Trigonal Ru6Pt from first principles

The starting structure is that of Ru (Fm-3m), with 1/7 of the Ru replaced by Pt in one ordered arrangement.

Our DFT code relaxed the cell in r2SCAN, with our DFT code's soft PAW datasets, plane waves to 500 eV, Gaussian smearing of 0.1 eV. That geometry also served for the hybrid HSE06 (our DFT code). A copy was also relaxed with PBEsol (our DFT code) and the machine-learned potential PET-OMAD-S.

Computing times, on virtual CPUs of a shared AMD EPYC server
Method | k-points | One run
r2SCAN (our DFT code) | 15×15×15 | 1.9 min on 2 CPUs
r2SCAN (VASP) | 15×15×15 | not given
PBEsol (our DFT code) | 15×15×15 | 2.6 min on 1 CPU
r2SCAN-L (VASP) | 15×15×15 | not given
r2SCAN+SOC (our DFT code) | 15×15×15 | 93 s on 6 CPUs
HSE06 (our DFT code) | 14×14×14 | 69 s on 16 CPUs
PET-OMAD-S | n/a | under 1 s on 1 CPU
One run is the wall time to compute the 7-atom cell from scratch, at fixed geometry with those k-points, plus any analysis of its bands, orbitals and charges, which differs between methods.

HSE06 tends to make a metal's bands too wide and its moments too large, so a GGA is often nearer to measurement. The density of states is a broadened average over interpolated bands, and can be 20% or more from the value at the Fermi level itself.

The crystal is trigonal (R-3m). Its primitive cell in POSCAR format:
Ru6Pt
1.0
1.344 2.3278 0
-1.344 2.3278 0
0 -1.5519 15.4374
Ru Pt
6 1
Direct
0.9288 0.9288 0.7865
0.2166 0.2166 0.6498
0.7834 0.7834 0.3502
0.0712 0.0712 0.2135
0.3569 0.3569 0.0706
0.6431 0.6431 0.9294
0.5 0.5 0.5

Formation energy (eV/atom): r2SCAN gives 0.090, PBEsol gives 0.085, PET-OMAD-S gives 0.095
Volume per atom (Å³): r2SCAN gives 13.80, PBEsol gives 13.61, PET-OMAD-S gives 13.59
Bulk modulus (GPa): PBEsol gives 332, PET-OMAD-S gives 315
Density of states at E_F (states/eV per atom): r2SCAN gives 1.08, HSE06 gives 0.87, PBEsol gives 1.09
Shear modulus (GPa): PBEsol gives 191, PET-OMAD-S gives 182
Debye temperature from elasticity (K): PBEsol gives 513, PET-OMAD-S gives 499
Highest phonon at Γ (cm⁻¹): PBEsol gives 239, PET-OMAD-S gives 237

It has no band gap in r2SCAN, and the states at the Fermi level are mainly Ru d. It has none in HSE06 either.

At 0 K, PBEsol finds no imaginary vibration at the zone centre. In r2SCAN it is unstable against its elements.